Relaxed structures: LaPd2Ge2

Hydrostatic pressure was applied to LaPd2Ge2. The atoms and the lattice relaxed at each pressure.

LaPd2Ge2 (I4/mmm), relaxed in PBE (our DFT code):
{"group": "I4/mmm", "cell": {"a": 4.411, "c": 10.191}, "sites": [["Ge", "4e", 0, 0, 0.3757], ["La", "2a", 0, 0, 0], ["Pd", "4d", 0, 0.5, 0.25]]}

LaPd2Ge2 (I4/mmm), at 2 GPa, relaxed in PBE (our DFT code):
{"group": "I4/mmm", "cell": {"a": 4.38, "c": 10.145}, "sites": [["Ge", "4e", 0, 0, 0.3764], ["La", "2a", 0, 0, 0], ["Pd", "4d", 0, 0.5, 0.25]]}

LaPd2Ge2 (I4/mmm), at 4 GPa, relaxed in PBE (our DFT code):
{"group": "I4/mmm", "cell": {"a": 4.352, "c": 10.104}, "sites": [["Ge", "4e", 0, 0, 0.3771], ["La", "2a", 0, 0, 0], ["Pd", "4d", 0, 0.5, 0.25]]}

LaPd2Ge2 (I4/mmm), at 6 GPa, relaxed in PBE (our DFT code):
{"group": "I4/mmm", "cell": {"a": 4.326, "c": 10.066}, "sites": [["Ge", "4e", 0, 0, 0.3776], ["La", "2a", 0, 0, 0], ["Pd", "4d", 0, 0.5, 0.25]]}

LaPd2Ge2 (I4/mmm), at 6 GPa, relaxed in PBEsol (VASP):
{"group": "I4/mmm", "cell": {"a": 4.268, "c": 9.978}, "sites": [["Ge", "4e", 0, 0, 0.3774], ["La", "2a", 0, 0, 0], ["Pd", "4d", 0, 0.5, 0.25]]}

LaPd2Ge2 (I4/mmm), at 6 GPa, relaxed in r2SCAN (our DFT code):
{"group": "I4/mmm", "cell": {"a": 4.31, "c": 9.996}, "sites": [["Ge", "4e", 0, 0, 0.3775], ["La", "2a", 0, 0, 0], ["Pd", "4d", 0, 0.5, 0.25]]}
